Trigonal Fe3PtNi4 from first principles

The starting structure is that of Ni (Fm-3m), with 3/8 of the Ni replaced by Fe and 1/8 of the Ni replaced by Pt in one ordered arrangement.

Structure relaxed by PBEsol in the program Quantum ESPRESSO. Relaxed separately: the machine-learned potential MACE-MPA-0.

Computing times, on virtual CPUs of a shared server
Method | k-points | One run
PBEsol (Quantum ESPRESSO) | 8×8×8 | 6.5 min on 8 CPUs
MACE-MPA-0 | n/a | under 1 s on 1 CPU
One run is the wall time to compute the 8-atom cell from scratch, at fixed geometry with those k-points, plus any analysis of its bands, orbitals and charges, which differs between methods.

The density of states is a broadened average over interpolated bands, and can be 20% or more from the value at the Fermi level itself. The spins were started parallel, and another order may lie lower.

data_Fe3PtNi4
_symmetry_space_group_name_H-M 'R-3m'
_symmetry_Int_Tables_number 166
_cell_length_a 5.044
_cell_length_b 5.044
_cell_length_c 12.424
_cell_angle_alpha 90
_cell_angle_beta 90
_cell_angle_gamma 120
loop_
_atom_site_label
_atom_site_fract_x
_atom_site_fract_y
_atom_site_fract_z
Fe1 0 0.5 0
Ni1 0 0.5 0.5
Ni2 0 0 0
Pt1 0 0 0.5

Property | PBEsol | MACE-MPA-0
Formation energy (eV/atom) | −0.050 | −0.055
Spin moment per atom (μB) | 1.35 | n/a
Volume per atom (Å³) | 11.41 | 12.08
Bulk modulus (GPa) | n/a | 191
Density of states at E_F (states/eV per atom) | 1.00 | n/a

It has no band gap in PBEsol, and the states at the Fermi level are mainly Ni d and Fe d.

At 0 K, MACE-MPA-0 finds no imaginary vibration in a supercell of 64 atoms.